Crystal record: Cs2Co3TiF12 (C2/m)

The starting structure is that of Cs2Cu3ZrF12 (R-3m), with Cu replaced by Co, and Zr replaced by Ti.

Method
VASP relaxed the atoms and the lattice in PBE+U, with PBE PAW potentials (F, Ti_pv, Co, Cs_sv), a 520 eV cutoff, Gaussian smearing of 0.05 eV, U = 3.32 eV on Co d and 4×4×4 k-points along the computed cell's own vectors. r2SCAN was run once at that geometry, with no U, from the same starting spins. The spins are collinear and spin–orbit coupling is left out, so no moment has an orbital part. An atom's moment is the part within a sphere round it, so the atoms' moments needn't add up to the cell's. In a test, such moments on V to Ni lay typically 0.2 to 0.4 μB from measured ordered moments. In a test, a search of spin orders like the one below ended with antiparallel spins for three in four known antiferromagnets, and with parallel ones for seven in eight ferromagnets.

Computing times, on virtual CPUs of a shared Intel Xeon server
Method | k-points | Work | Runs | Total CPU time
PBE+U (VASP) | 4×4×4 | 1 cell of 18 atoms, relaxed | 8 | 9.5 h
r2SCAN (VASP) | 4×4×4 | 1 cell of 18 atoms, fixed geometry | 1 | 3.1 h
A total includes any relaxation, mostly from another method's geometry, and further runs for band edges, spin states, other properties or references, whose cells and meshes can differ.

The relaxed crystal lies within 0.1 Å of the higher symmetry R-3m. In a test of crystals so near a higher symmetry, about one in twenty had stopped over 1 meV per atom short of its minimum. The PBE+U formation energy is against the pure elements, each relaxed by the same method but with no U on Co. It includes the fitted corrections of Wang et al. (2021) that the Materials Project uses: −0.462 eV for each F and −1.638 eV for each Co. In a test on known compounds, such values lay typically 0.05 eV per atom from measured enthalpies, and over 0.18 in one case of ten. It doesn't show whether the crystal is stable against other compounds.

Results
Property | Method and value
Net spin moment of the 18-atom cell | PBE+U gives 3.00 μB, r2SCAN gives 2.95 μB
Formation energy | PBE+U gives −2.939 eV/atom
Volume | PBE+U gives 16.75 Å³ per atom

In PBE+U the state given has antiparallel spins that don't cancel, and a gap at the computed k-points. Its spins started with sizes of 4 μB on Co. The crystal was first relaxed from a start with parallel spins, and one other pattern of signs was then tried at that geometry. That lay 15 meV per atom of Co below the first state, so it was relaxed in its turn and is the one given. The first had parallel spins, with a net moment of 9.00 μB for this cell. An order that wasn't tried may lie lower. The relaxation kept the symmetry of the atoms and their starting spins. Any distortions of under 0.02 Å were then averaged out. The crystal started in the space group R-3m and ended in C2/m. That change may belong to this one state at 0 K, and need not be seen in a sample.

Structure
The crystal is monoclinic (C2/m). Its 18-atom cell in POSCAR format:
Cs2Co3TiF12
1.0
3.6913 2.1338 6.378
-3.6913 2.1338 6.378
0 -4.27 6.3789
F Ti Co Cs
12 1 3 2
Direct
0.4345 0.4345 0.7994
0.7998 0.4344 0.4339
0.4344 0.7998 0.4339
0.5656 0.2002 0.5661
0.5655 0.5655 0.2006
0.2002 0.5656 0.5661
0.5693 0.1792 0.1794
0.1781 0.1781 0.5681
0.1792 0.5693 0.1794
0.8208 0.4307 0.8206
0.4307 0.8208 0.8206
0.8219 0.8219 0.4319
0.5 0.5 0.5
0 0.5 0.5
0.5 0 0.5
0.5 0.5 0
0.8874 0.8874 0.8867
0.1126 0.1126 0.1133

Spin moments in μB, in the same order of atoms:
PBE+U: −0.01 0.01 0.01 0.01 −0.01 0.01 0.00 0.07 0.00 0.00 0.00 0.07 0.01 2.78 2.78 −2.76 0.00 0.00
r2SCAN: −0.02 0.02 0.02 0.02 −0.02 0.02 0.00 0.08 0.00 0.00 0.00 0.08 0.00 2.74 2.74 −2.72 0.00 0.00